Computed properties of AuIn2Sn2 (C2/m)

The starting structure is that of In (I4/mmm), with 1/5 of the In replaced by Au and 2/5 of the In replaced by Sn in one ordered arrangement.

How was it computed?
We optimised the atoms and lattice with plane-wave PBE in VASP, keeping the symmetry.

Computing times, on virtual CPUs of a shared server
Method | k-points | One run
PBE (VASP) | 12×12×12 | 4.1 min on 4 CPUs
One run is the wall time to compute the 5-atom cell from scratch, at fixed geometry with those k-points, plus any analysis of its bands, orbitals and charges, which differs between methods.

The density of states is a broadened average over interpolated bands, and can be 20% or more from the value at the Fermi level itself.

What does the calculation predict?
Property | PBE
Formation energy (eV/atom) | −0.033
Volume per atom (Å³) | 25.68
Density of states at E_F (states/eV per atom) | 0.44

It has no band gap in PBE. The machine-learned potential SevenNet-0 has no result, as it relaxes the parent to another structure.

Where are the atoms?
The crystal is monoclinic (C2/m). Its primitive cell in JSON:
{"lattice_angstrom": [[0.0, -3.367, 0.0], [-6.3292, 1.6835, 0.7525], [-0.5323, 1.6835, -5.9614]], "species": ["In", "In", "Sn", "Sn", "Au"], "fractional": [[0.4199, 0.7014, 0.1383], [0.5801, 0.2986, 0.8617], [0.2342, 0.1528, 0.3156], [0.7658, 0.8472, 0.6844], [0.0, 0.5, 0.5]]}